Relaxed structures: In4BiTe2

In In4BiTe2, one Te atom in 8 was replaced by P, S or Cl. All runs used one cell of 28 atoms, in which the atoms and the lattice relaxed.

In4BiTe2 (I41/amd), relaxed in r2SCAN+D3(BJ)-ATM (our DFT code):
{"group": "I4_1/amd", "origin": 2, "cell": {"a": 9.73, "c": 9.573}, "sites": [["Bi", "4a", 0, 0.25, 0.875], ["In", "16h", 0, 0.0634, 0.1795], ["Te", "8d", 0, 0, 0.5]]}

In4BiTe2 (I41/amd), relaxed in OFR2 (VASP):
{"group": "I4_1/amd", "origin": 2, "cell": {"a": 9.678, "c": 9.487}, "sites": [["Bi", "4a", 0, 0.25, 0.875], ["In", "16h", 0, 0.0635, 0.1789], ["Te", "8d", 0, 0, 0.5]]}

In4BiTe2 (I41/amd), relaxed in LDA (CP2K):
{"group": "I4_1/amd", "origin": 2, "cell": {"a": 9.619, "c": 9.345}, "sites": [["Bi", "4a", 0, 0.25, 0.875], ["In", "16h", 0, 0.0649, 0.1779], ["Te", "8d", 0, 0, 0.5]]}

P substituting for Te in In4BiTe2 (I41/amd), 1 in 8, relaxed in r2SCAN (our DFT code):
{"group": "P2/m", "cell": {"a": 9.595, "b": 9.623, "c": 9.771, "beta": 92.07}, "sites": [["Bi", "2m", 0.1257, 0, 0.244], ["Bi", "2n", 0.3741, 0.5, 0.2764], ["In", "2m", 0.1758, 0, 0.9346], ["In", "2m", 0.1783, 0, 0.5618], ["In", "2n", 0.2795, 0.5, 0.5649], ["In", "2n", 0.3165, 0.5, 0.954], ["In", "4o", 0.067, 0.3237, 0.2788], ["In", "4o", 0.4251, 0.1861, 0.2478], ["P", "1f", 0, 0.5, 0.5], ["Te", "1b", 0, 0.5, 0], ["Te", "1d", 0.5, 0, 0], ["Te", "1g", 0.5, 0, 0.5], ["Te", "4o", 0.2523, 0.252, 0.7528]]}

P substituting for Te in In4BiTe2 (I41/amd), 1 in 8, relaxed in PBEsol (our DFT code):
{"group": "P2/m", "cell": {"a": 9.343, "b": 9.577, "c": 9.648, "beta": 91.53}, "sites": [["Bi", "2m", 0.123, 0, 0.2496], ["Bi", "2n", 0.3812, 0.5, 0.2694], ["In", "2m", 0.1739, 0, 0.9353], ["In", "2m", 0.1791, 0, 0.5666], ["In", "2n", 0.2869, 0.5, 0.5652], ["In", "2n", 0.3218, 0.5, 0.9477], ["In", "4o", 0.0699, 0.3261, 0.2793], ["In", "4o", 0.4204, 0.1838, 0.2487], ["P", "1f", 0, 0.5, 0.5], ["Te", "1b", 0, 0.5, 0], ["Te", "1d", 0.5, 0, 0], ["Te", "1g", 0.5, 0, 0.5], ["Te", "4o", 0.2515, 0.2506, 0.7538]]}

P substituting for Te in In4BiTe2 (I41/amd), 1 in 8, relaxed in r2SCAN+D3(BJ)-ATM (our DFT code):
{"group": "P2/m", "cell": {"a": 9.501, "b": 9.563, "c": 9.733, "beta": 92.32}, "sites": [["Bi", "2m", 0.1259, 0, 0.2427], ["Bi", "2n", 0.376, 0.5, 0.2773], ["In", "2m", 0.176, 0, 0.9346], ["In", "2m", 0.1777, 0, 0.5613], ["In", "2n", 0.2826, 0.5, 0.5662], ["In", "2n", 0.3195, 0.5, 0.9545], ["In", "4o", 0.068, 0.324, 0.2793], ["In", "4o", 0.4233, 0.1857, 0.2471], ["P", "1f", 0, 0.5, 0.5], ["Te", "1b", 0, 0.5, 0], ["Te", "1d", 0.5, 0, 0], ["Te", "1g", 0.5, 0, 0.5], ["Te", "4o", 0.2521, 0.2516, 0.7536]]}

P substituting for Te in In4BiTe2 (I41/amd), 1 in 8, relaxed in OFR2 (VASP):
{"group": "P2/m", "cell": {"a": 9.419, "b": 9.537, "c": 9.667, "beta": 92.12}, "sites": [["Bi", "2m", 0.1255, 0, 0.2444], ["Bi", "2n", 0.3782, 0.5, 0.2745], ["In", "2m", 0.1756, 0, 0.9353], ["In", "2m", 0.1777, 0, 0.5623], ["In", "2n", 0.2858, 0.5, 0.5662], ["In", "2n", 0.3205, 0.5, 0.9521], ["In", "4o", 0.0685, 0.3239, 0.279], ["In", "4o", 0.4227, 0.1855, 0.2476], ["P", "1f", 0, 0.5, 0.5], ["Te", "1b", 0, 0.5, 0], ["Te", "1d", 0.5, 0, 0], ["Te", "1g", 0.5, 0, 0.5], ["Te", "4o", 0.2518, 0.2509, 0.754]]}

P substituting for Te in In4BiTe2 (I41/amd), 1 in 8, relaxed in LDA (CP2K):
{"group": "P2/m", "cell": {"a": 9.294, "b": 9.507, "c": 9.545, "beta": 91.49}, "sites": [["Bi", "2m", 0.1231, 0, 0.2468], ["Bi", "2n", 0.3802, 0.5, 0.2676], ["In", "2m", 0.1749, 0, 0.9344], ["In", "2m", 0.1786, 0, 0.5646], ["In", "2n", 0.2872, 0.5, 0.5638], ["In", "2n", 0.3218, 0.5, 0.9474], ["In", "4o", 0.069, 0.3251, 0.2782], ["In", "4o", 0.4215, 0.185, 0.2494], ["P", "1f", 0, 0.5, 0.5], ["Te", "1b", 0, 0.5, 0], ["Te", "1d", 0.5, 0, 0], ["Te", "1g", 0.5, 0, 0.5], ["Te", "4o", 0.2512, 0.2508, 0.7523]]}

S substituting for Te in In4BiTe2 (I41/amd), 1 in 8, relaxed in r2SCAN (our DFT code):
{"group": "P2/m", "cell": {"a": 9.612, "b": 9.513, "c": 10.015, "beta": 94.14}, "sites": [["Bi", "2m", 0.1302, 0, 0.2284], ["Bi", "2n", 0.3579, 0.5, 0.2833], ["In", "2m", 0.1803, 0, 0.93], ["In", "2m", 0.1804, 0, 0.5514], ["In", "2n", 0.2852, 0.5, 0.5679], ["In", "2n", 0.3176, 0.5, 0.96], ["In", "4o", 0.0662, 0.322, 0.2706], ["In", "4o", 0.426, 0.1855, 0.2444], ["S", "1f", 0, 0.5, 0.5], ["Te", "1b", 0, 0.5, 0], ["Te", "1d", 0.5, 0, 0], ["Te", "1g", 0.5, 0, 0.5], ["Te", "4o", 0.2534, 0.2544, 0.7507]]}

S substituting for Te in In4BiTe2 (I41/amd), 1 in 8, relaxed in PBEsol (our DFT code):
{"group": "P2/m", "cell": {"a": 9.349, "b": 9.596, "c": 9.692, "beta": 91.14}, "sites": [["Bi", "2m", 0.1242, 0, 0.2518], ["Bi", "2n", 0.3745, 0.5, 0.2641], ["In", "2m", 0.1741, 0, 0.9363], ["In", "2m", 0.177, 0, 0.5665], ["In", "2n", 0.2932, 0.5, 0.5627], ["In", "2n", 0.3214, 0.5, 0.9439], ["In", "4o", 0.0697, 0.3249, 0.2684], ["In", "4o", 0.422, 0.1838, 0.2502], ["S", "1f", 0, 0.5, 0.5], ["Te", "1b", 0, 0.5, 0], ["Te", "1d", 0.5, 0, 0], ["Te", "1g", 0.5, 0, 0.5], ["Te", "4o", 0.2522, 0.2514, 0.7495]]}

S substituting for Te in In4BiTe2 (I41/amd), 1 in 8, relaxed in r2SCAN+D3(BJ)-ATM (our DFT code):
{"group": "P2/m", "cell": {"a": 9.531, "b": 9.479, "c": 9.93, "beta": 94.01}, "sites": [["Bi", "2m", 0.1292, 0, 0.2304], ["Bi", "2n", 0.3605, 0.5, 0.2825], ["In", "2m", 0.1782, 0, 0.553], ["In", "2m", 0.1794, 0, 0.9309], ["In", "2n", 0.2883, 0.5, 0.5685], ["In", "2n", 0.32, 0.5, 0.9592], ["In", "4o", 0.067, 0.3223, 0.2713], ["In", "4o", 0.4252, 0.1853, 0.2443], ["S", "1f", 0, 0.5, 0.5], ["Te", "1b", 0, 0.5, 0], ["Te", "1d", 0.5, 0, 0], ["Te", "1g", 0.5, 0, 0.5], ["Te", "4o", 0.2532, 0.2541, 0.751]]}

S substituting for Te in In4BiTe2 (I41/amd), 1 in 8, relaxed in OFR2 (VASP):
{"group": "P2/m", "cell": {"a": 9.45, "b": 9.461, "c": 9.843, "beta": 93.54}, "sites": [["Bi", "2m", 0.1278, 0, 0.2348], ["Bi", "2n", 0.3627, 0.5, 0.2791], ["In", "2m", 0.1779, 0, 0.5561], ["In", "2m", 0.1784, 0, 0.9326], ["In", "2n", 0.291, 0.5, 0.5681], ["In", "2n", 0.3209, 0.5, 0.9567], ["In", "4o", 0.0676, 0.3226, 0.2711], ["In", "4o", 0.4247, 0.1851, 0.2447], ["S", "1f", 0, 0.5, 0.5], ["Te", "1b", 0, 0.5, 0], ["Te", "1d", 0.5, 0, 0], ["Te", "1g", 0.5, 0, 0.5], ["Te", "4o", 0.2532, 0.2534, 0.7515]]}

S substituting for Te in In4BiTe2 (I41/amd), 1 in 8, relaxed in LDA (CP2K):
{"group": "P2/m", "cell": {"a": 9.292, "b": 9.518, "c": 9.609, "beta": 91.48}, "sites": [["Bi", "2m", 0.1246, 0, 0.2506], ["Bi", "2n", 0.3723, 0.5, 0.2673], ["In", "2m", 0.1738, 0, 0.9361], ["In", "2m", 0.1778, 0, 0.5656], ["In", "2n", 0.2922, 0.5, 0.564], ["In", "2n", 0.3224, 0.5, 0.9469], ["In", "4o", 0.0694, 0.3239, 0.2685], ["In", "4o", 0.4232, 0.1851, 0.25], ["S", "1f", 0, 0.5, 0.5], ["Te", "1b", 0, 0.5, 0], ["Te", "1d", 0.5, 0, 0], ["Te", "1g", 0.5, 0, 0.5], ["Te", "4o", 0.252, 0.2519, 0.7505]]}

Cl substituting for Te in In4BiTe2 (I41/amd), 1 in 8, relaxed in r2SCAN (our DFT code) (doubtful: the cells may differ in a second way, such as a distortion that only some of them made, so their differences needn't come from the stated change):
{"group": "P2/m", "cell": {"a": 9.657, "b": 9.488, "c": 10.226, "beta": 96.19}, "sites": [["Bi", "2m", 0.135, 0, 0.2104], ["Bi", "2n", 0.3488, 0.5, 0.288], ["Cl", "1f", 0, 0.5, 0.5], ["In", "2m", 0.1817, 0, 0.5385], ["In", "2m", 0.1827, 0, 0.9214], ["In", "2n", 0.3221, 0.5, 0.9577], ["In", "2n", 0.3347, 0.5, 0.5822], ["In", "4o", 0.0632, 0.318, 0.2597], ["In", "4o", 0.4271, 0.1835, 0.2408], ["Te", "1b", 0, 0.5, 0], ["Te", "1d", 0.5, 0, 0], ["Te", "1g", 0.5, 0, 0.5], ["Te", "4o", 0.2513, 0.2536, 0.7424]]}

Cl substituting for Te in In4BiTe2 (I41/amd), 1 in 8, relaxed in PBEsol (our DFT code):
{"group": "P2/m", "cell": {"a": 9.412, "b": 9.657, "c": 9.738, "beta": 91.23}, "sites": [["Bi", "2m", 0.1206, 0, 0.2496], ["Bi", "2n", 0.3596, 0.5, 0.2639], ["Cl", "1f", 0, 0.5, 0.5], ["In", "2m", 0.1761, 0, 0.9346], ["In", "2m", 0.1783, 0, 0.5647], ["In", "2n", 0.3285, 0.5, 0.9387], ["In", "2n", 0.3346, 0.5, 0.5764], ["In", "4o", 0.0679, 0.3201, 0.2553], ["In", "4o", 0.4248, 0.1849, 0.249], ["Te", "1b", 0, 0.5, 0], ["Te", "1d", 0.5, 0, 0], ["Te", "1g", 0.5, 0, 0.5], ["Te", "4o", 0.2517, 0.2491, 0.7463]]}

Cl substituting for Te in In4BiTe2 (I41/amd), 1 in 8, relaxed in r2SCAN+D3(BJ)-ATM (our DFT code) (doubtful: the cells may differ in a second way, such as a distortion that only some of them made, so their differences needn't come from the stated change):
{"group": "P2/m", "cell": {"a": 9.593, "b": 9.449, "c": 10.144, "beta": 96.31}, "sites": [["Bi", "2m", 0.1354, 0, 0.2114], ["Bi", "2n", 0.3498, 0.5, 0.2861], ["Cl", "1f", 0, 0.5, 0.5], ["In", "2m", 0.179, 0, 0.5387], ["In", "2m", 0.1819, 0, 0.921], ["In", "2n", 0.3239, 0.5, 0.9575], ["In", "2n", 0.3331, 0.5, 0.581], ["In", "4o", 0.0643, 0.3177, 0.2605], ["In", "4o", 0.4269, 0.1837, 0.2404], ["Te", "1b", 0, 0.5, 0], ["Te", "1d", 0.5, 0, 0], ["Te", "1g", 0.5, 0, 0.5], ["Te", "4o", 0.2511, 0.2536, 0.7424]]}

Cl substituting for Te in In4BiTe2 (I41/amd), 1 in 8, relaxed in OFR2 (VASP) (doubtful: the cells may differ in a second way, such as a distortion that only some of them made, so their differences needn't come from the stated change):
{"group": "P2/m", "cell": {"a": 9.508, "b": 9.435, "c": 10.015, "beta": 95.68}, "sites": [["Bi", "2m", 0.1343, 0, 0.2164], ["Bi", "2n", 0.3498, 0.5, 0.2831], ["Cl", "1f", 0, 0.5, 0.5], ["In", "2m", 0.1778, 0, 0.5433], ["In", "2m", 0.1806, 0, 0.9228], ["In", "2n", 0.3248, 0.5, 0.9563], ["In", "2n", 0.3333, 0.5, 0.5808], ["In", "4o", 0.0646, 0.3178, 0.2607], ["In", "4o", 0.427, 0.1842, 0.2413], ["Te", "1b", 0, 0.5, 0], ["Te", "1d", 0.5, 0, 0], ["Te", "1g", 0.5, 0, 0.5], ["Te", "4o", 0.2516, 0.2525, 0.7439]]}

Cl substituting for Te in In4BiTe2 (I41/amd), 1 in 8, relaxed in HSE06 (our DFT code) (doubtful: the cells may differ in a second way, such as a distortion that only some of them made, so their differences needn't come from the stated change):
{"group": "P2/m", "cell": {"a": 9.684, "b": 9.543, "c": 10.154, "beta": 96.28}, "sites": [["Bi", "2m", 0.1358, 0, 0.2041], ["Bi", "2n", 0.353, 0.5, 0.2876], ["Cl", "1f", 0, 0.5, 0.5], ["In", "2m", 0.1799, 0, 0.5319], ["In", "2m", 0.1816, 0, 0.9135], ["In", "2n", 0.3191, 0.5, 0.9527], ["In", "2n", 0.3374, 0.5, 0.5817], ["In", "4o", 0.0635, 0.3176, 0.2595], ["In", "4o", 0.4302, 0.1826, 0.2426], ["Te", "1b", 0, 0.5, 0], ["Te", "1d", 0.5, 0, 0], ["Te", "1g", 0.5, 0, 0.5], ["Te", "4o", 0.2512, 0.2532, 0.7363]]}

Cl substituting for Te in In4BiTe2 (I41/amd), 1 in 8, relaxed in LDA (CP2K):
{"group": "P2/m", "cell": {"a": 9.345, "b": 9.55, "c": 9.682, "beta": 92.13}, "sites": [["Bi", "2m", 0.1225, 0, 0.2435], ["Bi", "2n", 0.3579, 0.5, 0.2691], ["Cl", "1f", 0, 0.5, 0.5], ["In", "2m", 0.1768, 0, 0.933], ["In", "2m", 0.1775, 0, 0.561], ["In", "2n", 0.3284, 0.5, 0.9432], ["In", "2n", 0.3324, 0.5, 0.577], ["In", "4o", 0.0677, 0.3196, 0.2569], ["In", "4o", 0.4258, 0.1853, 0.2483], ["Te", "1b", 0, 0.5, 0], ["Te", "1d", 0.5, 0, 0], ["Te", "1g", 0.5, 0, 0.5], ["Te", "4o", 0.2514, 0.2502, 0.7458]]}
